Relaxed structures: Cs2InBiI6

In Cs2InBiI6, every Cs atom was replaced by K or Rb. Each began in the structure of Cs2InBiI6, and the atoms and the lattice relaxed within its symmetry.

Cs2InBiI6 (R-3), relaxed in MS-B86bl (VASP):
{"group": "R-3", "cell": {"a": 9.101, "c": 22.088}, "sites": [["Bi", "3a", 0, 0, 0], ["Cs", "6c", 0, 0, 0.2505], ["I", "18f", 0.0137, 0.4647, 0.7475], ["In", "3b", 0, 0, 0.5]]}

K2InBiI6 (R-3), relaxed in PBEsol (our DFT code):
{"group": "R-3", "cell": {"a": 8.623, "c": 21.162}, "sites": [["Bi", "3a", 0, 0, 0], ["I", "18f", 0.0206, 0.4096, 0.7518], ["In", "3b", 0, 0, 0.5], ["K", "6c", 0, 0, 0.2105]]}

Rb2InBiI6 (R-3), relaxed in MS-B86bl (VASP):
{"group": "R-3", "cell": {"a": 9.066, "c": 21.839}, "sites": [["Bi", "3a", 0, 0, 0], ["I", "18f", 0.0217, 0.4364, 0.7493], ["In", "3b", 0, 0, 0.5], ["Rb", "6c", 0, 0, 0.2277]]}

Rb2InBiI6 (R-3), held on the lattice of Cs2InBiI6, relaxed in r2SCAN (our DFT code):
{"group": "R-3", "cell": {"a": 8.984, "c": 21.195}, "sites": [["Bi", "3a", 0, 0, 0], ["I", "18f", 0.0232, 0.4259, 0.7512], ["In", "3b", 0, 0, 0.5], ["Rb", "6c", 0, 0, 0.2253]]}

Rb2InBiI6 (R-3), held on the lattice of Cs2InBiI6, relaxed in PBEsol (our DFT code):
{"group": "R-3", "cell": {"a": 8.848, "c": 20.779}, "sites": [["Bi", "3a", 0, 0, 0], ["I", "18f", 0.0203, 0.4266, 0.7523], ["In", "3b", 0, 0, 0.5], ["Rb", "6c", 0, 0, 0.2251]]}
